Relaxed structures: Mo4S3Se2Te3

The amount of P in Mo4S3Se2Te3 was varied, by putting it in place of one Se atom (site 1 of 2) in cells of 48 and 24 atoms. In each cell the atoms and the lattice relaxed.

P substituting for Se (site 1 of 2) in Mo4S3Se2Te3 (Cm), 12.5% P, relaxed in PBE+D3(BJ):
48
Lattice="-1.3127 -6.6283 5.5326 1.3102 -6.6317 -5.5372 12.0542 1.6616 4.9703" pbc="T T T"
Mo 3.949 -6.601 -3.054
S 2.084 -9.946 -1.514
S 2.088 -6.615 -1.534
S 2.089 -3.326 -1.533
Te 5.401 -6.627 -0.732
Te 5.401 -3.318 -0.732
Mo 3.289 -8.279 -0.264
Mo 9.993 -6.624 -0.309
Mo 3.288 -1.663 -0.261
Mo 3.29 -4.971 -0.25
S 8.365 -8.282 0.265
S 8.367 -4.968 0.265
Te 11.671 -4.955 1.042
P 1.314 -11.601 1.217
Se 1.213 -8.305 1.186
Se 1.211 -4.968 1.194
Se 1.214 -1.633 1.189
S 4.31 -11.602 1.923
S 4.277 -8.291 1.912
S 4.281 -4.971 1.922
S 4.279 -1.652 1.914
Mo 9.336 -8.288 2.44
Mo 9.34 -4.971 2.435
Mo 9.342 -1.657 2.434
Mo 2.635 -9.972 2.479
Mo 2.633 -6.63 2.488
Mo 2.635 -3.31 2.49
Te 7.237 -9.942 2.914
Te 7.241 -6.628 2.918
Te 7.244 -3.313 2.917
Te 7.247 0.001 2.922
Se 10.716 -6.629 3.744
Se 10.713 -3.314 3.748
Se 10.716 0.001 3.746
Se 10.723 -9.944 3.751
S 0.772 -6.624 4.021
Te 4.083 -6.632 4.797
Te 4.083 -3.312 4.798
Mo 8.68 -9.94 5.218
Mo 8.682 -6.631 5.223
Mo 8.676 -3.311 5.225
Mo 1.967 -4.971 5.306
S 7.054 -8.284 5.797
S 7.053 -4.972 5.801
Te 10.361 -8.299 6.575
Te 10.336 -4.972 6.585
Te 10.337 -1.653 6.587
Mo 8.024 -4.966 7.975

P substituting for Se (site 1 of 2) in Mo4S3Se2Te3 (Cm), 25% P, relaxed in PBE+D3(BJ):
24
Lattice="-1.2916 -3.3081 5.5428 1.2915 -3.3078 -5.5426 11.9688 1.6541 5.0001" pbc="T T T"
Mo 3.873 -3.29 -3.062
S 2.025 -3.312 -1.53
Te 5.329 -3.306 -0.744
Mo 3.215 -1.654 -0.272
Mo 3.202 -4.962 -0.238
S 8.315 -1.657 0.304
Te 11.618 -1.636 1.067
P 1.281 -4.962 1.234
Se 1.168 -1.654 1.194
S 4.254 -4.962 1.918
S 4.231 -1.653 1.893
Mo 2.582 -3.325 2.481
Mo 9.308 -1.658 2.471
Te 7.204 -3.307 2.957
Te 7.21 -0.002 2.964
Se 10.69 -3.309 3.784
Se 10.681 0 3.777
S 0.733 -3.304 4.013
Te 4.037 -3.309 4.8
Mo 8.647 -3.308 5.257
Mo 8.658 0 5.265
S 7.022 -1.652 5.845
Te 10.326 -1.672 6.609
Mo 8.015 -1.651 8.013
